Relaxed structures: Ca4Zn3HgAs4

In Ca4Zn3HgAs4, every Ca atom was replaced by Mg, Sr or Ba. Each began in the structure of Ca4Zn3HgAs4, and the atoms and the lattice relaxed within its symmetry.

Ca4Zn3HgAs4 (P1), relaxed in SOGGA11 (VASP):
12
Lattice="-5.1424 2.1428 0.0225 1.2322 4.2864 -6.8074 1.229 -4.2922 -6.8119" pbc="T T T"
As 0.294 -0.087 -11.895
Ca -1.799 2.11 -11.525
Ca 0.374 -0.025 -8.896
As -1.777 2.152 -8.491
Zn -2.515 0.001 -7.261
Zn -2.682 4.284 -7.212
Hg 0.143 -2.15 -6.353
Zn -0.036 2.138 -6.375
As -0.975 0.075 -5.08
Ca -3.105 2.172 -4.707
Ca -0.918 0.019 -2.075
As -3.092 2.134 -1.711

Ca4Zn3HgAs4 (P1), relaxed in r2SCAN+D3(BJ)-ATM (our DFT code):
12
Lattice="-5.0445 2.1108 0.0152 1.2022 4.2269 -6.4912 1.1964 -4.23 -6.4944" pbc="T T T"
As 0.292 -0.101 -11.326
Ca -1.748 2.08 -11.15
Ca 0.338 -0.018 -8.39
As -1.778 2.113 -8.172
Zn -2.439 0.02 -6.936
Zn -2.666 4.195 -6.907
Zn -0.032 2.089 -6.066
Hg 0.175 -2.094 -6.029
As -0.956 0.096 -4.778
Ca -3.044 2.15 -4.583
Ca -0.939 0.012 -1.834
As -3.077 2.105 -1.65

Ca4Zn3HgAs4 (P1), relaxed in PBE0 (our DFT code):
12
Lattice="-5.0702 2.1206 0.0249 1.22 4.2453 -6.6153 1.215 -4.249 -6.6188" pbc="T T T"
As 0.316 -0.089 -11.526
Ca -1.744 2.091 -11.323
Ca 0.357 -0.018 -8.565
As -1.768 2.121 -8.318
Zn -2.442 0.014 -7.054
Zn -2.642 4.22 -7.028
Hg 0.154 -2.108 -6.159
Zn -0.041 2.102 -6.177
As -0.949 0.084 -4.867
Ca -3.048 2.156 -4.654
Ca -0.929 0.012 -1.895
As -3.076 2.116 -1.69

Mg4Zn3HgAs4 (P1), relaxed in PBEsol (our DFT code) (doubtful: two programs disagree under PBEsol):
12
Lattice="-4.4417 1.8348 0.0958 1.2379 3.8512 -6.6856 0.9428 -4.1906 -6.9636" pbc="T T T"
As 0.429 -0.482 -11.685
Mg -1.338 1.57 -11.28
Mg 0.414 -0.448 -8.93
As -1.305 1.677 -8.574
Zn -2.058 -0.331 -7.302
Zn -2.132 3.655 -7.031
Hg 0.032 -2.189 -6.503
Zn 0.029 1.792 -6.32
As -1.063 -0.062 -4.949
Mg -2.758 1.985 -4.604
Mg -0.983 -0.046 -2.296
As -2.833 1.85 -1.845

Mg4Zn3HgAs4 (P1), relaxed in SOGGA11 (VASP):
12
Lattice="-4.5232 2.0139 0.0475 1.1146 4.0788 -7.0988 1.1009 -4.0634 -7.1444" pbc="T T T"
As 0.267 -0.072 -12.24
Mg -1.522 1.993 -11.75
Mg 0.383 -0.051 -9.517
As -1.43 2.054 -8.981
Zn -2.079 -0.023 -7.637
Zn -2.278 4.067 -7.492
Hg 0.132 -2.045 -6.662
Zn -0.037 2.043 -6.619
As -0.971 0.076 -5.177
Mg -2.778 2.091 -4.691
Mg -0.835 0.042 -2.448
As -2.699 1.999 -1.96

Mg4Zn3HgAs4 (P1), relaxed in PBE0 (our DFT code):
12
Lattice="-4.4161 2.0121 0.0253 1.0528 4.0793 -7.1044 1.0389 -4.0702 -7.1515" pbc="T T T"
As 0.209 -0.071 -12.242
Mg -1.513 1.992 -11.799
Mg 0.272 -0.064 -9.546
As -1.485 2.042 -9.016
Zn -1.99 -0.029 -7.626
Zn -2.279 4.07 -7.528
Hg 0.114 -2.067 -6.709
Zn -0.078 2.056 -6.61
As -0.94 0.066 -5.168
Mg -2.692 2.083 -4.716
Mg -0.886 0.04 -2.439
As -2.677 2.011 -1.984

Mg4Zn3HgAs4 (P1), relaxed in HSE06 (our DFT code):
12
Lattice="-4.4162 2.0178 0.0228 1.0476 4.0885 -7.1177 1.0393 -4.0725 -7.1602" pbc="T T T"
As 0.201 -0.064 -12.264
Mg -1.52 2.002 -11.817
Mg 0.268 -0.056 -9.569
As -1.49 2.05 -9.032
Zn -1.99 -0.024 -7.641
Zn -2.284 4.082 -7.547
Hg 0.116 -2.066 -6.713
Zn -0.081 2.064 -6.619
As -0.941 0.07 -5.178
Mg -2.693 2.087 -4.718
Mg -0.885 0.042 -2.446
As -2.675 2.016 -1.988

Sr4Zn3HgAs4 (P1), relaxed in PBEsol (our DFT code):
12
Lattice="-5.2479 2.2007 -0.0382 1.1821 4.4085 -6.5511 1.1757 -4.4091 -6.5527" pbc="T T T"
As 0.199 -0.101 -11.571
Sr -1.921 2.176 -11.325
Sr 0.249 -0.006 -8.44
As -1.955 2.198 -8.149
Zn -2.655 0.017 -7.032
Zn -2.863 4.383 -7.012
Hg 0.111 -2.191 -6.085
Zn -0.082 2.187 -6.137
As -1.018 0.099 -4.976
Sr -3.189 2.235 -4.706
Sr -1.004 0.001 -1.837
As -3.213 2.204 -1.581

Sr4Zn3HgAs4 (P1), relaxed in SOGGA11 (VASP):
12
Lattice="-5.384 2.2436 -0.0305 1.2263 4.4975 -6.8938 1.2219 -4.4867 -6.8876" pbc="T T T"
As 0.215 -0.073 -12.209
Sr -1.975 2.227 -11.773
Sr 0.299 -0.012 -8.98
As -1.965 2.245 -8.505
Zn -2.728 0.011 -7.366
Zn -2.898 4.48 -7.345
Zn -0.086 2.243 -6.476
Hg 0.109 -2.231 -6.428
As -1.044 0.093 -5.287
Sr -3.276 2.286 -4.833
Sr -0.997 0.013 -2.054
As -3.269 2.243 -1.615

Sr4Zn3HgAs4 (P1), relaxed in PBE0 (our DFT code):
12
Lattice="-5.3064 2.214 -0.0262 1.2108 4.4336 -6.6938 1.2055 -4.4344 -6.6953" pbc="T T T"
As 0.229 -0.091 -11.807
Sr -1.92 2.187 -11.544
Sr 0.276 -0.009 -8.647
As -1.954 2.206 -8.337
Zn -2.653 0.019 -7.168
Zn -2.859 4.406 -7.154
Zn -0.091 2.196 -6.258
Hg 0.123 -2.198 -6.226
As -1.024 0.089 -5.064
Sr -3.217 2.25 -4.774
Sr -1.007 0.003 -1.89
As -3.244 2.221 -1.62

Sr4Zn3HgAs4 (P1), relaxed in HSE06 (our DFT code):
12
Lattice="-5.3087 2.2169 -0.0266 1.2108 4.4394 -6.6987 1.2055 -4.4406 -6.7005" pbc="T T T"
As 0.229 -0.092 -11.817
Sr -1.921 2.19 -11.552
Sr 0.276 -0.01 -8.656
As -1.955 2.208 -8.343
Zn -2.655 0.019 -7.174
Zn -2.861 4.411 -7.159
Zn -0.092 2.199 -6.264
Hg 0.124 -2.201 -6.232
As -1.024 0.089 -5.069
Sr -3.219 2.253 -4.776
Sr -1.009 0.004 -1.893
As -3.246 2.224 -1.62

Ba4Zn3HgAs4 (P1), relaxed in PBEsol (our DFT code):
12
Lattice="-5.4253 2.2666 -0.0728 1.1809 4.5437 -6.8061 1.1736 -4.5398 -6.805" pbc="T T T"
As 0.13 -0.094 -12.156
Ba -2.06 2.248 -11.775
Ba 0.206 0.003 -8.776
As -2.072 2.261 -8.339
Zn -2.803 0.013 -7.302
Zn -3.002 4.523 -7.279
Hg 0.072 -2.263 -6.358
Zn -0.134 2.263 -6.409
As -1.078 0.098 -5.325
Ba -3.327 2.302 -4.908
Ba -1.044 -0.007 -1.936
As -3.314 2.277 -1.543

Ba4Zn3HgAs4 (P1), relaxed in r2SCAN+D3(BJ)-ATM (our DFT code):
12
Lattice="-5.4762 2.2779 -0.0692 1.1981 4.5676 -6.8814 1.19 -4.5627 -6.8797" pbc="T T T"
As 0.143 -0.1 -12.28
Ba -2.067 2.256 -11.894
Ba 0.221 -0.002 -8.889
As -2.087 2.268 -8.444
Zn -2.795 0.015 -7.376
Zn -3.029 4.542 -7.352
Zn -0.141 2.274 -6.473
Hg 0.111 -2.273 -6.431
As -1.094 0.106 -5.374
Ba -3.368 2.32 -4.936
Ba -1.063 -0.002 -1.967
As -3.36 2.294 -1.567

Ba4Zn3HgAs4 (P1), relaxed in PBE0 (our DFT code):
12
Lattice="-5.5016 2.2912 -0.0588 1.2166 4.5919 -6.9311 1.2101 -4.588 -6.9298" pbc="T T T"
As 0.167 -0.087 -12.359
Ba -2.057 2.271 -11.982
Ba 0.236 0.003 -8.945
As -2.077 2.279 -8.507
Zn -2.801 0.016 -7.42
Zn -3.004 4.567 -7.399
Hg 0.09 -2.282 -6.48
Zn -0.147 2.284 -6.51
As -1.084 0.091 -5.397
Ba -3.36 2.327 -4.976
Ba -1.055 -0.007 -1.966
As -3.359 2.308 -1.578

Ba4Zn3HgAs4 (P1), relaxed in HSE06 (our DFT code):
12
Lattice="-5.5026 2.2933 -0.0586 1.217 4.5959 -6.9372 1.2105 -4.5925 -6.9362" pbc="T T T"
As 0.168 -0.087 -12.37
Ba -2.057 2.273 -11.991
Ba 0.237 0.002 -8.955
As -2.077 2.281 -8.515
Zn -2.8 0.016 -7.427
Zn -3.004 4.571 -7.405
Hg 0.09 -2.284 -6.488
Zn -0.148 2.285 -6.516
As -1.084 0.091 -5.401
Ba -3.361 2.329 -4.977
Ba -1.056 -0.006 -1.969
As -3.36 2.311 -1.578

Ba4Zn3HgAs4 (P1), held on the lattice of Ca4Zn3HgAs4, relaxed in r2SCAN (our DFT code):
12
Lattice="-5.0652 2.1223 0.0128 1.2039 4.2496 -6.535 1.1983 -4.2526 -6.5381" pbc="T T T"
As 0.323 -0.11 -11.647
Ba -1.747 2.083 -11.148
Ba 0.313 -0.005 -8.512
As -1.821 2.125 -7.986
Zn -2.54 0.017 -6.969
Zn -2.703 4.222 -6.935
Zn 0.004 2.102 -6.164
Hg 0.165 -2.109 -6.059
As -0.93 0.103 -5.051
Ba -3.038 2.171 -4.54
Ba -0.933 -0.003 -1.928
As -3.07 2.118 -1.42

Ba4Zn3HgAs4 (P1), held on the lattice of Ca4Zn3HgAs4, relaxed in PBEsol (our DFT code):
12
Lattice="-5.0252 2.1067 0.0118 1.1938 4.22 -6.4463 1.1874 -4.2222 -6.4489" pbc="T T T"
As 0.32 -0.108 -11.491
Ba -1.731 2.07 -11.002
Ba 0.304 -0.001 -8.385
As -1.809 2.113 -7.875
Zn -2.539 0.014 -6.886
Zn -2.684 4.195 -6.854
Zn 0.013 2.087 -6.077
Hg 0.147 -2.094 -5.959
As -0.921 0.102 -4.983
Ba -3.005 2.154 -4.494
Ba -0.922 -0.007 -1.893
As -3.038 2.1 -1.404

Ba4Zn3HgAs4 (P1), held on the lattice of Ca4Zn3HgAs4, relaxed in SOGGA11 (VASP):
12
Lattice="-5.1417 2.1421 0.0223 1.2324 4.2867 -6.8087 1.2287 -4.2902 -6.8119" pbc="T T T"
As 0.325 -0.089 -12.118
Ba -1.787 2.112 -11.556
Ba 0.359 -0.008 -8.914
As -1.805 2.142 -8.324
Zn -2.574 0.015 -7.226
Zn -2.709 4.259 -7.194
Hg 0.142 -2.126 -6.363
Zn -0.001 2.125 -6.43
As -0.944 0.085 -5.249
Ba -3.086 2.176 -4.679
Ba -0.915 0.004 -2.054
As -3.087 2.137 -1.484

Ba4Zn3HgAs4 (P1), held on the lattice of Ca4Zn3HgAs4, relaxed in PBE0 (our DFT code):
12
Lattice="-5.0712 2.1209 0.0238 1.2189 4.246 -6.6138 1.2138 -4.2496 -6.6171" pbc="T T T"
As 0.346 -0.097 -11.772
Ba -1.732 2.083 -11.285
Ba 0.333 -0.004 -8.614
As -1.799 2.118 -8.101
Zn -2.526 0.02 -7.029
Zn -2.675 4.215 -7.012
Zn -0.002 2.092 -6.234
Hg 0.151 -2.098 -6.144
As -0.919 0.091 -5.073
Ba -3.024 2.166 -4.596
Ba -0.923 -0.004 -1.931
As -3.06 2.122 -1.452

Ba4Zn3HgAs4 (P1), held on the lattice of Ca4Zn3HgAs4, relaxed in HSE06 (our DFT code):
12
Lattice="-5.0738 2.1233 0.0234 1.2189 4.2507 -6.618 1.2137 -4.2547 -6.6216" pbc="T T T"
As 0.345 -0.097 -11.78
Ba -1.734 2.086 -11.291
Ba 0.332 -0.005 -8.621
As -1.801 2.12 -8.106
Zn -2.528 0.02 -7.034
Zn -2.678 4.22 -7.017
Zn -0.003 2.095 -6.238
Hg 0.151 -2.101 -6.15
As -0.919 0.09 -5.079
Ba -3.025 2.167 -4.597
Ba -0.925 -0.003 -1.934
As -3.062 2.124 -1.451
